CaMgTe2Se8 (I-4)

CaMgTe2Se8 was modelled from CaMgW2O8 (I-4; itself made from CaWO4 by substitution) by replacing O by Se, then replacing W by Te.

How was it computed?
The geometry is from PBEsol (GPAW, 550 eV cutoff) under symmetry constraints.

Computing times, on virtual CPUs of a shared server
Method | k-points | One run
PBEsol (GPAW) | 8×8×8 | 4.2 min on 8 CPUs
MS2 (VASP) | 8×8×8 | not given
One run is the wall time to compute the 12-atom cell from scratch, at fixed geometry with those k-points, plus any analysis of its bands, orbitals and charges, which differs between methods.

A machine-learned potential finds that this structure, once disturbed, distorts and gains at least 139 meV per atom. The density of states is a broadened average over interpolated bands, and can be 20% or more from the value at the Fermi level itself.

Where are the atoms?
The crystal is tetragonal (I-4). Its primitive cell in fractional coordinates:
a, b, c = 8.931, 8.931, 8.931 Å; α, β, γ = 138.72°, 138.72°, 59.8°
Se 0.1701 0.6935 0.0719
Se 0.6216 0.0982 0.9281
Se 0.5518 0.5585 0.4182
Se 0.1403 0.1336 0.5818
Se 0.4415 0.8597 0.9933
Se 0.8664 0.4482 0.0067
Se 0.3065 0.3784 0.4766
Se 0.9018 0.8299 0.5234
Mg 0.25 0.75 0.5
Ca 0.5 0.5 0
Te 0.75 0.25 0.5
Te 0 0 0

What does the calculation predict?
Formation energy (eV/atom): PBEsol gives −0.293
Volume per atom (Å³): PBEsol gives 25.58
Density of states within 0.4 eV of E_F (states/eV per atom): PBEsol gives 0.47

It has no band gap in PBEsol, and the states at the Fermi level are mainly Se p. Local-orbital PBE in the program CP2K has no result, as it relaxes the parent to another structure. The machine-learned potential PET-OMat-S has no result, as it relaxes the parent to another structure.